TiWAl2 (Cmmm)

This crystal was modelled from TiTaAl2 (Cmmm; itself made from TiAl by substitution) by replacing Ta by W.

Method
PBEsol: plane-wave DFT (VASP), gave the structure
MACE-MPA-0: machine-learned potential, relaxed for itself

Computing times, on virtual CPUs of a shared server
Method | k-points | One run
PBEsol (VASP) | 9×9×14 | not given
MS2 (GPAW) | 9×9×14 | 79 s on 8 CPUs
MACE-MPA-0 | n/a | 1.4 s on 1 CPU
One run is the wall time to compute the 4-atom cell from scratch, at fixed geometry with those k-points, plus any analysis of its bands, orbitals and charges, which differs between methods.

A machine-learned potential finds that this structure, once disturbed, distorts and gains at least 6 meV per atom. The plasma energy is the unscreened one, from the bands' slopes on the Fermi surface, which was sampled on a fine grid of its own, and not on the k-mesh. It is not the plasmon's energy, which is shifted by transitions between bands. Among metals that have been measured, Drude fits to optical data mostly come within 10% of such values for simple and noble metals. They are up to about 40% lower for transition metals and their compounds, and lower still for strongly correlated ones. The mean over directions is a root mean square. Spin-orbit coupling can matter with W: in tests on metals with 5d elements, it lowered the plasma energy by 5% typically and 17% at most. The product ρλ of resistivity and mean free path follows from the Fermi surface alone, which was sampled on a fine grid of its own, and not on the k-mesh. It assumes one mean free path λ for all electrons, and gives neither ρ nor λ by itself. The smaller it is, the less resistivity a thin film's or wire's surfaces add. As a guide to real films it is rough: among metals that have been measured, fits to resistivity against thickness match it for some, and are larger for most, at times tenfold. The mean over directions is a harmonic one. Spin-orbit coupling can matter with W: in tests on W and Pt, it raised ρλ by 10 to 25%.

Structure
data_TiWAl2
_symmetry_space_group_name_H-M 'Cmmm'
_symmetry_Int_Tables_number 65
_cell_length_a 5.464
_cell_length_b 8.177
_cell_length_c 2.732
_cell_angle_alpha 90
_cell_angle_beta 90
_cell_angle_gamma 90
loop_
_atom_site_label
_atom_site_fract_x
_atom_site_fract_y
_atom_site_fract_z
Al1 0.25 0.25 0
Ti1 0 0 0.5
W1 0 0.5 0.5

Stability
At 0 K, PBEsol finds no imaginary vibration at the zone centre.

Properties
Method | Formation energy (eV/atom) | Volume per atom (Å³) | Drude plasma energy (mean over directions), in eV | Resistivity times mean free path, ρλ (mean over directions), in 10⁻¹⁶ Ω m²
PBEsol | −0.207 | 15.26 | 4.81 | 12.8
MACE-MPA-0 | −0.233 | 15.64 | n/a | n/a

It has no band gap in PBEsol, and the states at the Fermi level are mainly Ti d and W d. The force field EAM disagrees on the volume per atom, giving 17.40 Å³.